Relaxed structures: CdHgTe2

One point defect at a time was put into CdHgTe2: Hg-on-Cd antisite; Te vacancy (next to 3 Cd and 1 Hg); Te vacancy (next to 1 Cd and 3 Hg). The perfect cell has 36 atoms. Its lattice was held, and the atoms relaxed.

CdHgTe2 (P3m1), relaxed in PBE (CP2K):
{"group": "P3m1", "cell": {"a": 4.71, "c": 7.719}, "sites": [["Cd", "1b", "1/3", "2/3", 0.4994], ["Hg", "1c", "2/3", "1/3", 0.0008], ["Te", "1b", "1/3", "2/3", 0.8733], ["Te", "1c", "2/3", "1/3", 0.3764]]}

A neutral Hg-on-Cd antisite in CdHgTe2 (P3m1), 36-atom cell, relaxed in PBEsol (VASP):
{"group": "R3m", "cell": {"a": 13.788, "c": 22.599}, "sites": [["Cd", "3a", 0, 0, 0.2777], ["Cd", "3a", 0, 0, 0.611], ["Cd", "18c", 0.0001, 0.3334, 0.611], ["Hg", "3a", 0, 0, 0.9448], ["Hg", "9b", 0.111, 0.5555, 0.7781], ["Hg", "9b", 0.1111, 0.5555, 0.1113], ["Hg", "9b", 0.1111, 0.5555, 0.4446], ["Te", "3a", 0, 0, 0.0696], ["Te", "3a", 0, 0, 0.4025], ["Te", "3a", 0, 0, 0.7358], ["Te", "9b", 0.1109, 0.5554, 0.5695], ["Te", "9b", 0.1111, 0.2222, 0.2364], ["Te", "9b", 0.1111, 0.2222, 0.5696], ["Te", "18c", 0, 0.3334, 0.7358]]}

A neutral Hg-on-Cd antisite in CdHgTe2 (P3m1), 36-atom cell, relaxed in PBE (CP2K):
{"group": "R3m", "cell": {"a": 14.131, "c": 23.158}, "sites": [["Cd", "3a", 0, 0, 0.6111], ["Cd", "3a", 0, 0, 0.9443], ["Cd", "18c", 0, 0.3333, 0.9442], ["Hg", "3a", 0, 0, 0.2778], ["Hg", "9b", 0.1109, 0.5555, 0.7778], ["Hg", "9b", 0.111, 0.5555, 0.1116], ["Hg", "9b", 0.111, 0.5555, 0.4447], ["Te", "3a", 0, 0, 0.0689], ["Te", "3a", 0, 0, 0.4029], ["Te", "3a", 0, 0, 0.7357], ["Te", "9b", 0.1102, 0.5551, 0.9029], ["Te", "9b", 0.1111, 0.2221, 0.5701], ["Te", "9b", 0.1111, 0.2222, 0.9033], ["Te", "18c", 0.0002, 0.3334, 0.4022]]}

A neutral Te vacancy (next to 3 Cd and 1 Hg) in CdHgTe2 (P3m1), 36-atom cell, relaxed in PBEsol (VASP):
{"group": "R3m", "cell": {"a": 13.788, "c": 22.599}, "sites": [["Cd", "9b", 0.2047, 0.4094, 0.7242], ["Cd", "9b", 0.2215, 0.443, 0.0498], ["Cd", "9b", 0.2222, 0.4444, 0.3893], ["Hg", "3a", 0, 0, 0.0584], ["Hg", "3a", 0, 0, 0.2171], ["Hg", "3a", 0, 0, 0.5522], ["Hg", "18c", 0.0159, 0.3353, 0.5442], ["Te", "3a", 0, 0, 0.3418], ["Te", "3a", 0, 0, 0.6763], ["Te", "9b", 0.193, 0.0965, 0.8461], ["Te", "9b", 0.2205, 0.4409, 0.8459], ["Te", "9b", 0.2218, 0.1109, 0.5077], ["Te", "18c", 0.0004, 0.3367, 0.0059]]}

A neutral Te vacancy (next to 3 Cd and 1 Hg) in CdHgTe2 (P3m1), 36-atom cell, relaxed in PBE (CP2K):
{"group": "R3m", "cell": {"a": 14.131, "c": 23.158}, "sites": [["Cd", "9b", 0.2011, 0.4023, 0.7257], ["Cd", "9b", 0.2214, 0.4428, 0.39], ["Cd", "9b", 0.2221, 0.4441, 0.051], ["Hg", "3a", 0, 0, 0.0325], ["Hg", "3a", 0, 0, 0.2157], ["Hg", "3a", 0, 0, 0.5553], ["Hg", "18c", 0.015, 0.335, 0.5445], ["Te", "3a", 0, 0, 0.3415], ["Te", "3a", 0, 0, 0.679], ["Te", "9b", 0.1957, 0.0978, 0.8464], ["Te", "9b", 0.2203, 0.4405, 0.8458], ["Te", "9b", 0.2207, 0.1103, 0.5086], ["Te", "18c", 0.001, 0.3373, 0.007]]}

A neutral Te vacancy (next to 1 Cd and 3 Hg) in CdHgTe2 (P3m1), 36-atom cell, relaxed in PBEsol (VASP):
{"group": "R3m", "cell": {"a": 13.788, "c": 22.599}, "sites": [["Cd", "3a", 0, 0, 0.286], ["Cd", "3a", 0, 0, 0.6095], ["Cd", "3a", 0, 0, 0.9108], ["Cd", "18c", 0.0017, 0.3337, 0.9475], ["Hg", "9b", 0.0756, 0.1512, 0.1137], ["Hg", "9b", 0.1035, 0.5517, 0.4356], ["Hg", "9b", 0.1053, 0.5527, 0.1129], ["Te", "3a", 0, 0, 0.4093], ["Te", "3a", 0, 0, 0.7356], ["Te", "9b", 0.1045, 0.5522, 0.5648], ["Te", "9b", 0.1081, 0.5541, 0.2385], ["Te", "9b", 0.109, 0.2181, 0.2383], ["Te", "18c", 0.0098, 0.3233, 0.0722]]}

A neutral Te vacancy (next to 1 Cd and 3 Hg) in CdHgTe2 (P3m1), 36-atom cell, relaxed in PBE (CP2K):
{"group": "R3m", "cell": {"a": 14.131, "c": 23.158}, "sites": [["Cd", "3a", 0, 0, 0.2451], ["Cd", "3a", 0, 0, 0.6204], ["Cd", "3a", 0, 0, 0.9426], ["Cd", "18c", 0.0008, 0.3321, 0.2804], ["Hg", "9b", 0.0772, 0.1544, 0.449], ["Hg", "9b", 0.1038, 0.5519, 0.7684], ["Hg", "9b", 0.1046, 0.5523, 0.4455], ["Te", "3a", 0, 0, 0.0681], ["Te", "3a", 0, 0, 0.743], ["Te", "9b", 0.1053, 0.5527, 0.8981], ["Te", "9b", 0.1086, 0.5543, 0.5714], ["Te", "9b", 0.109, 0.218, 0.5736], ["Te", "18c", 0.0087, 0.3239, 0.4046]]}
